Relaxed structures: Sc2Ag3

In Sc2Ag3, a fraction x of the Sc atoms was replaced by Y. Every composition used one cell of 10 atoms with 4 of these sites, and the atoms and the lattice relaxed.

Sc2Ag3 (I4/mmm), relaxed in r2SCAN+D3(BJ)-ATM+SOC (our DFT code):
{"group": "I4/mmm", "cell": {"a": 3.484, "c": 15.56}, "sites": [["Ag", "2a", 0, 0, 0], ["Ag", "4e", 0, 0, 0.2025], ["Sc", "4e", 0, 0, 0.3938]]}

Sc2Ag3 (started in I4/mmm), relaxed in r2SCAN-L (VASP):
{"group": "Fmmm", "cell": {"a": 4.976, "b": 4.977, "c": 15.666}, "sites": [["Ag", "4a", 0, 0, 0], ["Ag", "8i", 0, 0, 0.2021], ["Sc", "8i", 0, 0, 0.3941]]}

YSc3Ag6 (Amm2), relaxed in PBEsol (our DFT code):
{"group": "Amm2", "cell": {"a": 4.969, "b": 4.973, "c": 15.668}, "sites": [["Ag", "2a", 0, 0, 0.2063], ["Ag", "2a", 0, 0, 0.8009], ["Ag", "2a", 0, 0, 0.995], ["Ag", "2b", 0.5, 0, 0.2972], ["Ag", "2b", 0.5, 0, 0.4938], ["Ag", "2b", 0.5, 0, 0.7078], ["Sc", "2a", 0, 0, 0.391], ["Sc", "2b", 0.5, 0, 0.1073], ["Sc", "2b", 0.5, 0, 0.895], ["Y", "2a", 0, 0, 0.6057]]}

YScAg3 (Cmcm), relaxed in PBEsol (our DFT code):
{"group": "Cmcm", "cell": {"a": 5.037, "b": 15.85, "c": 5.04}, "sites": [["Ag", "4c", 0, 0.0436, 0.75], ["Ag", "4c", 0, 0.2495, 0.75], ["Ag", "4c", 0, 0.4537, 0.75], ["Sc", "4c", 0, 0.14, 0.25], ["Y", "4c", 0, 0.3548, 0.25]]}

YScAg3 (Cmcm), relaxed in r2SCAN+D3(BJ)-ATM+SOC (our DFT code):
{"group": "Cmcm", "cell": {"a": 5.053, "b": 16.046, "c": 5.055}, "sites": [["Ag", "4c", 0, 0.0433, 0.75], ["Ag", "4c", 0, 0.2494, 0.75], ["Ag", "4c", 0, 0.4539, 0.75], ["Sc", "4c", 0, 0.1401, 0.25], ["Y", "4c", 0, 0.3545, 0.25]]}

YScAg3 (Cmcm), relaxed in r2SCAN-L (VASP):
{"group": "Cmcm", "cell": {"a": 5.097, "b": 16.156, "c": 5.099}, "sites": [["Ag", "4c", 0, 0.044, 0.75], ["Ag", "4c", 0, 0.2492, 0.75], ["Ag", "4c", 0, 0.4535, 0.75], ["Sc", "4c", 0, 0.1402, 0.25], ["Y", "4c", 0, 0.3543, 0.25]]}

YScAg3 (Cmcm), relaxed in HSE06 (our DFT code):
{"group": "Cmcm", "cell": {"a": 5.103, "b": 16.205, "c": 5.107}, "sites": [["Ag", "4c", 0, 0.0432, 0.75], ["Ag", "4c", 0, 0.2495, 0.75], ["Ag", "4c", 0, 0.4539, 0.75], ["Sc", "4c", 0, 0.1401, 0.25], ["Y", "4c", 0, 0.3548, 0.25]]}

Y3ScAg6 (Amm2), relaxed in PBEsol (our DFT code):
{"group": "Amm2", "cell": {"a": 5.077, "b": 5.082, "c": 16.15}, "sites": [["Ag", "2a", 0, 0, 0.2119], ["Ag", "2a", 0, 0, 0.7956], ["Ag", "2a", 0, 0, 0.9945], ["Ag", "2b", 0.5, 0, 0.2974], ["Ag", "2b", 0.5, 0, 0.4943], ["Ag", "2b", 0.5, 0, 0.7072], ["Sc", "2a", 0, 0, 0.3919], ["Y", "2a", 0, 0, 0.6051], ["Y", "2b", 0.5, 0, 0.1093], ["Y", "2b", 0.5, 0, 0.8927]]}

Y2Ag3 (I4/mmm), relaxed in r2SCAN+D3(BJ)-ATM+SOC (our DFT code):
{"group": "I4/mmm", "cell": {"a": 3.647, "c": 16.552}, "sites": [["Ag", "2a", 0, 0, 0], ["Ag", "4e", 0, 0, 0.2077], ["Y", "4e", 0, 0, 0.3923]]}
